Relaxed structures: Fe2Ni3

Biaxial strain was applied to Fe2Ni3 in the (0001) plane. Positive strain is tensile. Indices refer to the conventional cell of the ordered crystal (R-3m). On the cubic axes of the simpler crystal in which Fe and Ni aren't told apart, (0001) is of the type {111}. The atoms and the rest of the lattice relaxed, so that the only stress is the imposed one.

Fe2Ni3 (R-3m), spin-polarized, unstable to distortion according to a learned potential, relaxed in PBEsol (VASP):
{"group": "R-3m", "cell": {"a": 2.467, "c": 30.487}, "sites": [["Fe", "6c", 0, 0, 0.2984], ["Ni", "3b", 0, 0, 0.5], ["Ni", "6c", 0, 0, 0.1005]]}

Fe2Ni3 (R-3m), -0.75% biaxial strain in the (0001) plane, spin-polarized, relaxed in PBEsol (VASP):
{"group": "R-3m", "cell": {"a": 2.448, "c": 30.604}, "sites": [["Fe", "6c", 0, 0, 0.2984], ["Ni", "3b", 0, 0, 0.5], ["Ni", "6c", 0, 0, 0.1005]]}

Fe2Ni3 (R-3m), +0.75% biaxial strain in the (0001) plane, spin-polarized, relaxed in PBEsol (VASP):
{"group": "R-3m", "cell": {"a": 2.485, "c": 30.359}, "sites": [["Fe", "6c", 0, 0, 0.2984], ["Ni", "3b", 0, 0, 0.5], ["Ni", "6c", 0, 0, 0.1005]]}

Fe2Ni3 (R-3m), +1.5% biaxial strain in the (0001) plane, spin-polarized, relaxed in PBEsol (VASP):
{"group": "R-3m", "cell": {"a": 2.504, "c": 30.226}, "sites": [["Fe", "6c", 0, 0, 0.2984], ["Ni", "3b", 0, 0, 0.5], ["Ni", "6c", 0, 0, 0.1004]]}

Fe2Ni3 (R-3m), +1.5% biaxial strain in the (0001) plane, other dimensions held, spin-polarized, relaxed in PBEsol (VASP):
{"group": "R-3m", "cell": {"a": 2.504, "c": 30.486}, "sites": [["Fe", "6c", 0, 0, 0.2984], ["Ni", "3b", 0, 0, 0.5], ["Ni", "6c", 0, 0, 0.1005]]}
